Relaxed structures: SrCu3Ge2

Films of SrCu3Ge2 with (110) faces were cut to different thicknesses. Each has the bulk's composition, and bare surfaces. Indices refer to the conventional cell of the ordered crystal (C2/m). The in-plane lattice was held at the bulk's, and all atoms relaxed.

SrCu3Ge2 (C2/m), relaxed in PBEsol:
{"group": "C2/m", "cell": {"a": 15.574, "b": 4.034, "c": 7.223, "beta": 114.3}, "sites": [["Cu", "4i", 0.0293, 0, 0.3686], ["Cu", "4i", 0.086, 0.5, 0.643], ["Cu", "4i", 0.1879, 0.5, 0.4516], ["Ge", "4i", 0.023, 0.5, 0.1919], ["Ge", "4i", 0.1838, 0, 0.6588], ["Sr", "4i", 0.1522, 0, 0.0731]]}

The (110) surface of SrCu3Ge2 (C2/m), 3.9 Å film, relaxed in r2SCAN:
12
Lattice="7.2529 0.0085 0 -3.2206 7.4521 0 0 0 16.6532" pbc="T T F"
Ge 0.689 4.92 7.036
Sr 4.421 5.233 6.99
Cu 1.484 7.201 7.004
Cu 1.992 3.029 7.711
Ge 1.154 0.753 7.877
Cu 4.403 1.96 8.213
Cu -0.369 6.613 8.441
Ge 6.1 0.367 8.777
Cu 2.042 5.544 8.942
Cu 2.55 1.372 9.649
Ge 3.344 3.653 9.617
Sr -0.387 3.339 9.664

The (110) surface of SrCu3Ge2 (C2/m), 3.9 Å film, relaxed in PBEsol:
12
Lattice="7.2233 0.0055 0 -3.2104 7.3754 0 0 0 16.6532" pbc="T T F"
Ge 0.619 4.865 7.026
Sr 4.428 5.182 7.03
Cu 1.536 7.087 6.966
Ge 1.143 0.79 7.842
Cu 1.993 3.037 7.75
Cu 4.341 1.857 8.219
Cu -0.328 6.624 8.434
Ge 6.081 0.316 8.811
Cu 2.021 5.444 8.903
Sr -0.414 3.3 9.624
Ge 3.394 3.617 9.627
Cu 2.478 1.395 9.687

The (110) surface of SrCu3Ge2 (C2/m), 7.8 Å film, relaxed in r2SCAN:
24
Lattice="7.2529 0.0085 0 -3.2206 7.4521 0 0 0 20.5351" pbc="T T F"
Cu 1.248 7.147 6.78
Sr 4.439 5.319 6.87
Ge 0.703 4.922 7.007
Cu 2.022 3.108 7.809
Ge 1.357 0.812 8.07
Cu 4.095 1.725 8.187
Ge 6.098 0.301 8.316
Cu -0.232 6.684 8.746
Cu 1.945 5.512 9.114
Ge 3.623 3.767 9.501
Sr -0.469 3.176 9.598
Cu 2.45 1.654 10.133
Cu 4.805 0.578 10.402
Sr -2.749 6.5 10.937
Ge 0.412 5.918 11.034
Cu 2.09 4.172 11.421
Cu 4.267 3.001 11.789
Ge 1.157 1.931 12.219
Cu 3.161 0.507 12.348
Ge 5.898 1.42 12.466
Cu 2.013 6.577 12.726
Ge 3.332 4.762 13.529
Sr -0.404 4.365 13.665
Cu 2.787 2.538 13.755

The (110) surface of SrCu3Ge2 (C2/m), 7.8 Å film, relaxed in PBEsol:
24
Lattice="7.2233 0.0055 0 -3.2104 7.3754 0 0 0 20.5351" pbc="T T F"
Cu 1.18 7.059 6.836
Sr 4.429 5.263 6.927
Ge 0.513 4.86 7.099
Cu 1.982 3.142 7.84
Ge 1.366 0.856 8.037
Cu 4.045 1.72 8.195
Ge 6.088 0.326 8.299
Cu -0.262 6.65 8.807
Cu 1.95 5.483 9.081
Ge 3.596 3.734 9.527
Sr -0.472 3.136 9.645
Cu 2.433 1.621 10.158
Cu 4.792 0.586 10.377
Sr -2.737 6.441 10.89
Ge 0.418 5.848 11.008
Cu 2.065 4.099 11.454
Cu 4.277 2.931 11.728
Ge 1.137 1.88 12.236
Cu 3.18 0.486 12.34
Ge 5.859 1.351 12.499
Cu 2.032 6.44 12.695
Ge 3.502 4.722 13.436
Sr -0.414 4.318 13.608
Cu 2.834 2.522 13.699

The (110) surface of SrCu3Ge2 (C2/m), 11.6 Å film, relaxed in r2SCAN:
36
Lattice="7.2529 0.0085 0 -3.2206 7.4521 0 0 0 24.417" pbc="T T F"
Cu 1.194 7.072 6.772
Sr 4.457 5.306 6.889
Ge 0.541 4.867 7.061
Cu 1.985 3.12 7.814
Ge 1.399 0.817 7.968
Cu 4.053 1.678 8.202
Ge 6.071 0.291 8.269
Cu -0.231 6.686 8.779
Cu 1.959 5.47 9.053
Sr -0.488 3.16 9.609
Ge 3.583 3.703 9.552
Cu 2.449 1.509 10.119
Cu 4.797 0.541 10.394
Sr -2.772 6.522 10.815
Ge 0.427 5.943 11.006
Cu 2.084 4.22 11.492
Cu 4.117 2.859 11.877
Ge 1.246 1.961 12.13
Ge 6.011 1.384 12.287
Cu 3.14 0.486 12.54
Cu 1.952 6.576 12.925
Ge 3.609 4.853 13.411
Sr -0.444 4.267 13.602
Cu 2.46 2.804 14.023
Cu 4.807 1.836 14.298
Sr 0.492 0.176 14.808
Ge 0.453 7.094 14.865
Cu 2.077 5.327 15.364
Cu 4.267 4.111 15.638
Ge 1.186 3.054 16.148
Cu 3.203 1.667 16.215
Ge 5.858 2.527 16.449
Cu 5.271 0.224 16.603
Ge 3.496 5.93 17.356
Sr -0.421 5.49 17.528
Cu 2.843 3.725 17.645

The (110) surface of SrCu3Ge2 (C2/m), 11.6 Å film, relaxed in PBEsol:
36
Lattice="7.2233 0.0055 0 -3.2104 7.3754 0 0 0 24.417" pbc="T T F"
Cu 1.111 7.04 6.803
Sr 4.435 5.229 6.965
Ge 0.522 4.822 7.121
Cu 1.984 3.107 7.866
Ge 1.407 0.813 7.962
Cu 4.042 1.687 8.223
Ge 6.039 0.283 8.273
Cu -0.248 6.612 8.824
Cu 1.955 5.425 9.098
Sr -0.486 3.123 9.639
Ge 3.587 3.671 9.599
Cu 2.437 1.483 10.131
Cu 4.773 0.535 10.395
Sr -2.764 6.462 10.822
Ge 0.395 5.874 11.032
Cu 2.064 4.18 11.51
Cu 4.107 2.823 11.887
Ge 1.236 1.95 12.132
Ge 5.99 1.357 12.285
Cu 3.119 0.483 12.53
Cu 1.952 6.502 12.907
Ge 3.62 4.808 13.385
Sr -0.444 4.215 13.595
Cu 2.453 2.772 14.022
Cu 4.789 1.824 14.286
Sr 0.488 0.179 14.778
Ge 0.428 7.011 14.818
Cu 2.061 5.258 15.319
Cu 4.263 4.071 15.593
Ge 1.187 3.024 16.144
Cu 3.184 1.62 16.194
Ge 5.819 2.494 16.455
Cu 5.242 0.2 16.551
Ge 3.493 5.86 17.296
Sr -0.42 5.454 17.452
Cu 2.904 3.642 17.614
